Relaxed structures: As3P

In As3P, every As atom was replaced by Cl, Sb or I. Each began in the structure of As3P, and the atoms and the lattice relaxed within its symmetry.

As3P (P-1), relaxed in r2SCAN+rVV10 (VASP):
{"group": "P-1", "cell": {"a": 5.788, "b": 5.83, "c": 5.831, "alpha": 104.52, "beta": 101.71, "gamma": 99.93}, "sites": [["As", "2i", 0.2105, 0.8282, 0.777], ["As", "2i", 0.2147, 0.2662, 0.8502], ["As", "2i", 0.2188, 0.7565, 0.3424], ["P", "2i", 0.2013, 0.3367, 0.2625]]}

As3P (P-1), relaxed in HSE06+D3(BJ) (our DFT code):
{"group": "P-1", "cell": {"a": 5.544, "b": 5.611, "c": 5.616, "alpha": 100.85, "beta": 102.57, "gamma": 101.05}, "sites": [["As", "2i", 0.2171, 0.8261, 0.7824], ["As", "2i", 0.2249, 0.2736, 0.8476], ["As", "2i", 0.2302, 0.7643, 0.3412], ["P", "2i", 0.2144, 0.3355, 0.27]]}

As3P (P-1), relaxed in LDA (CP2K):
{"group": "P-1", "cell": {"a": 5.542, "b": 5.542, "c": 5.613, "alpha": 101.54, "beta": 102.38, "gamma": 98.43}, "sites": [["As", "2i", 0.1635, 0.7317, 0.7686], ["As", "2i", 0.2871, 0.3202, 0.2184], ["As", "2i", 0.3436, 0.777, 0.2283], ["P", "2i", 0.2277, 0.1675, 0.7855]]}

PCl3 (P-1), relaxed in rVV10 (our DFT code):
{"group": "P-1", "cell": {"a": 5.872, "b": 5.973, "c": 7.687, "alpha": 68.24, "beta": 83.39, "gamma": 61.44}, "sites": [["Cl", "2i", 0.1454, 0.3414, 0.847], ["Cl", "2i", 0.1862, 0.8553, 0.3083], ["Cl", "2i", 0.4359, 0.7802, 0.7712], ["P", "2i", 0.1523, 0.1859, 0.6435]]}

PCl3 (P-1), relaxed in r2SCAN+rVV10 (VASP):
{"group": "P-1", "cell": {"a": 5.734, "b": 5.987, "c": 7.68, "alpha": 68.46, "beta": 76.75, "gamma": 61.86}, "sites": [["Cl", "2i", 0.0896, 0.9276, 0.7804], ["Cl", "2i", 0.2953, 0.337, 0.3285], ["Cl", "2i", 0.3859, 0.3109, 0.8498], ["P", "2i", 0.3591, 0.6568, 0.6465]]}

PCl3 (P-1), relaxed in HSE06+D3(BJ) (our DFT code):
{"group": "P-1", "cell": {"a": 5.857, "b": 6.041, "c": 7.787, "alpha": 68.11, "beta": 75.83, "gamma": 61.46}, "sites": [["Cl", "2i", 0.0877, 0.9292, 0.7733], ["Cl", "2i", 0.306, 0.343, 0.3219], ["Cl", "2i", 0.374, 0.3165, 0.8465], ["P", "2i", 0.3584, 0.656, 0.6455]]}

PCl3 (P-1), relaxed in LDA (CP2K):
{"group": "P-1", "cell": {"a": 5.691, "b": 5.779, "c": 7.376, "alpha": 73.54, "beta": 68.35, "gamma": 61.2}, "sites": [["Cl", "2i", 0.1649, 0.1674, 0.6926], ["Cl", "2i", 0.1922, 0.171, 0.1553], ["Cl", "2i", 0.462, 0.5373, 0.7534], ["P", "2i", 0.1554, 0.8464, 0.6324]]}

Sb3P (P-1), relaxed in r2SCAN+D3(BJ) (our DFT code):
{"group": "P-1", "cell": {"a": 6.221, "b": 6.305, "c": 6.308, "alpha": 100.54, "beta": 100.02, "gamma": 103.66}, "sites": [["P", "2i", 0.2224, 0.7687, 0.8373], ["Sb", "2i", 0.2016, 0.2963, 0.3049], ["Sb", "2i", 0.2334, 0.356, 0.7738], ["Sb", "2i", 0.245, 0.8469, 0.2572]]}

Sb3P (P-1), relaxed in rVV10 (our DFT code):
{"group": "P-1", "cell": {"a": 6.314, "b": 6.421, "c": 6.428, "alpha": 100.06, "beta": 99.72, "gamma": 104.42}, "sites": [["P", "2i", 0.2263, 0.7737, 0.8343], ["Sb", "2i", 0.201, 0.2983, 0.3028], ["Sb", "2i", 0.2331, 0.3594, 0.7725], ["Sb", "2i", 0.252, 0.8503, 0.255]]}

Sb3P (P-1), relaxed in HSE06+D3(BJ) (our DFT code):
{"group": "P-1", "cell": {"a": 5.999, "b": 6.061, "c": 6.068, "alpha": 96.64, "beta": 100.62, "gamma": 105.01}, "sites": [["P", "2i", 0.2396, 0.7803, 0.834], ["Sb", "2i", 0.2007, 0.3009, 0.3], ["Sb", "2i", 0.2424, 0.3545, 0.7807], ["Sb", "2i", 0.2609, 0.847, 0.2634]]}

PI3 (P-1), relaxed in r2SCAN+D3(BJ) (our DFT code):
{"group": "P-1", "cell": {"a": 6.664, "b": 7.293, "c": 7.696, "alpha": 77.22, "beta": 73.97, "gamma": 86.81}, "sites": [["I", "2i", 0.138, 0.5784, 0.223], ["I", "2i", 0.2459, 0.1039, 0.0891], ["I", "2i", 0.3151, 0.7821, 0.647], ["P", "2i", 0.052, 0.2425, 0.355]]}

PI3 (P-1), relaxed in rVV10 (our DFT code):
{"group": "P-1", "cell": {"a": 6.617, "b": 7.048, "c": 7.72, "alpha": 74.79, "beta": 74.59, "gamma": 85.34}, "sites": [["I", "2i", 0.1421, 0.5993, 0.2326], ["I", "2i", 0.2561, 0.1177, 0.0816], ["I", "2i", 0.3246, 0.768, 0.6608], ["P", "2i", 0.0458, 0.241, 0.3603]]}
